Crystal record: Hf5P5O2 (C2/m)

This crystal was modelled from Hf5N5O2 (C2/m) by replacing N by P.

We optimised the atoms and lattice with plane-wave PBE, keeping the symmetry. For comparison we relaxed it with the machine-learned potential SevenNet-0.

Computing times, on virtual CPUs of a shared Intel Xeon (Granite Rapids) server
Method | k-points | One run
PBE | 10×10×3 | 3.1 min on 2 CPUs
r2SCAN | 10×10×3 | 5.7 min on 1 CPU
SevenNet-0 | n/a | under 1 s on 1 CPU
One run is the wall time to compute the 12-atom cell from scratch, at fixed geometry with those k-points, plus any analysis of its bands, orbitals and charges, which differs between methods.

The formation energy's elemental references include orthorhombic P. The density of states is a broadened average over interpolated bands, and can be 20% or more from the value at the Fermi level itself.

The crystal is monoclinic (C2/m). Its primitive cell in POSCAR format:
Hf5P5O2
1.0
5.778 -1.7698 -0.0678
5.778 1.7698 -0.0678
-2.8109 0 9.8395
P O Hf
5 2 5
Direct
0.5 0.5 0.5
0.6718 0.6718 0.057
0.7518 0.7518 0.3524
0.2482 0.2482 0.6476
0.3282 0.3282 0.943
0.0343 0.0343 0.7972
0.9657 0.9657 0.2028
0.1044 0.1044 0.3893
0.6705 0.6705 0.7942
0.3295 0.3295 0.2058
0.8956 0.8956 0.6107
0 0 0

Method | Formation energy (eV/atom) | Volume per atom (Å³) | Bulk modulus (GPa) | Density of states within 0.4 eV of E_F (states/eV per atom)
PBE | −1.522 | 16.71 | n/a | 0.20
SevenNet-0 | −1.646 | 16.04 | 147 | n/a

It has no band gap in PBE, and the states at the Fermi level are mainly Hf d and P p.

At 0 K, SevenNet-0 finds no imaginary vibration in a supercell of 48 atoms.